Hexagonal CoIn6Bi2 from first principles

The starting structure is a calculated one from the Alexandria database (agm002206291).

How was it computed?
The geometry is from r2SCAN (our DFT code, 500 eV cutoff) under symmetry constraints. Single-point runs followed with the hybrid HSE06 (our DFT code). Values from PBEsol (our DFT code) follow a separate relaxation.

Computing times, on virtual CPUs of a shared AMD EPYC server
Method | k-points | One run
r2SCAN (our DFT code) | 5×5×8 | 88 s on 1 CPU
r2SCAN (VASP) | 5×5×8 | not given
PBEsol (our DFT code) | 5×5×8 | 42 s on 1 CPU
r2SCAN+rVV10 (our DFT code) | 5×5×8 | 38 s on 1 CPU
HSE06 (our DFT code) | 5×5×8 | 66 s on 8 CPUs
PBEsol+DMFT (w2dynamics) | 8×6×6 | not given
One run is the wall time to compute the 9-atom cell from scratch, at fixed geometry with those k-points, plus any analysis of its bands, orbitals and charges, which differs between methods. DMFT's k-points and times are for primitive cells, which can have fewer atoms, and one run covers its bands and all the iterations of its loop.

The properties listed below are for a state with no moment on Co. HSE06 tends to make a metal's bands too wide and its moments too large, so a GGA is often nearer to measurement. The density of states is a broadened average over interpolated bands, and can be 20% or more from the value at the Fermi level itself.

What does the calculation predict?
Property | Method and value
Formation energy (eV/atom) | r2SCAN gives 0.084, PBEsol gives 0.051
Volume per atom (Å³) | r2SCAN gives 25.52, PBEsol gives 24.70
Density of states at E_F (states/eV per atom) | r2SCAN gives 0.55, HSE06 gives 0.48, PBEsol gives 0.58
Highest phonon at Γ (cm⁻¹) | PBEsol gives 175

It has no band gap in r2SCAN, and the states at the Fermi level are mainly In p and Co d. It has none in HSE06 either. Dynamical mean-field theory (PBEsol+DMFT in w2dynamics; U = 7.3 eV and J = 0.88 eV on Co d) describes the paramagnet at 600 K. Such results depend on U and J. The paramagnet is a Fermi liquid. It has a mass enhancement of 1.2 and no large unscreened d moment.

What is known of its stability?
At 0 K, PBEsol finds almost no stiffness against one strain. In r2SCAN it is unstable against its elements.

Where are the atoms?
The crystal is hexagonal (P-62m). Its primitive cell in JSON:
{"lattice_angstrom": [[7.9376, 0.0, 0.0], [-3.9688, 6.8742, 0.0], [0.0, 0.0, 4.2092]], "species": ["Co", "In", "In", "In", "In", "In", "In", "Bi", "Bi"], "fractional": [[0.0, 0.0, 0.0], [0.3429, 0.0, 0.0], [0.6571, 0.6571, 0.0], [0.0, 0.3429, 0.0], [0.7744, 0.0, 0.5], [0.2256, 0.2256, 0.5], [0.0, 0.7744, 0.5], [0.3333, 0.6667, 0.5], [0.6667, 0.3333, 0.5]]}